Relaxed structures: CdTe

Films of CdTe with (10-10) faces were cut to different thicknesses. Each has the bulk's composition, and bare surfaces. The in-plane lattice was held at the bulk's, and all atoms relaxed.

The (10-10) surface of CdTe (P3221), 5.3 Å film, relaxed in PBE (VASP):
8
Lattice="4.6171 0 0 0 10.4844 0 0 0 16.9997" pbc="T T F"
Te 4.114 8.079 6.736
Te 3.963 3.157 7.099
Cd 1.82 6.56 7.419
Cd 3.963 0.437 8.238
Cd 1.655 3.058 8.762
Cd 4.128 7.42 9.581
Te 1.654 0.337 9.901
Te 1.805 5.9 10.264

The (10-10) surface of CdTe (P3221), 9.3 Å film, relaxed in PBE (VASP):
14
Lattice="4.6171 0 0 0 10.4844 0 0 0 20.9994" pbc="T T F"
Te 4.123 2.697 6.156
Cd 1.814 3.773 7.205
Te 4.124 9.179 7.238
Cd 1.816 8.031 8.255
Cd 4.126 1.176 8.63
Te 1.814 5.434 9.441
Te 1.814 1.747 10.5
Cd 4.123 6.99 10.5
Te 1.814 8.545 11.558
Cd 4.126 2.319 12.369
Cd 1.816 5.948 12.744
Te 4.124 4.8 13.761
Cd 1.814 10.207 13.794
Te 4.123 0.797 14.843

The (10-10) surface of CdTe (P3221), 13.3 Å film, relaxed in PBE (VASP):
20
Lattice="4.6171 0 0 0 10.4844 0 0 0 24.9991" pbc="T T F"
Te 3.928 1.432 5.485
Cd 1.62 2.839 6.058
Cd 1.612 7.879 6.994
Te 1.614 5.133 7.63
Te 3.921 8.756 8.214
Cd 3.928 1.293 8.382
Cd 3.922 5.964 9.233
Te 1.619 1.351 10.002
Cd 1.619 3.84 11.234
Te 3.927 5.306 11.925
Te 1.619 8.673 13.074
Cd 3.928 10.139 13.765
Te 3.928 2.144 14.997
Cd 1.614 8.015 15.766
Cd 1.62 2.202 16.617
Te 1.612 5.223 16.785
Te 3.923 8.846 17.369
Cd 3.921 6.1 18.005
Cd 3.928 0.656 18.942
Te 1.619 2.062 19.514
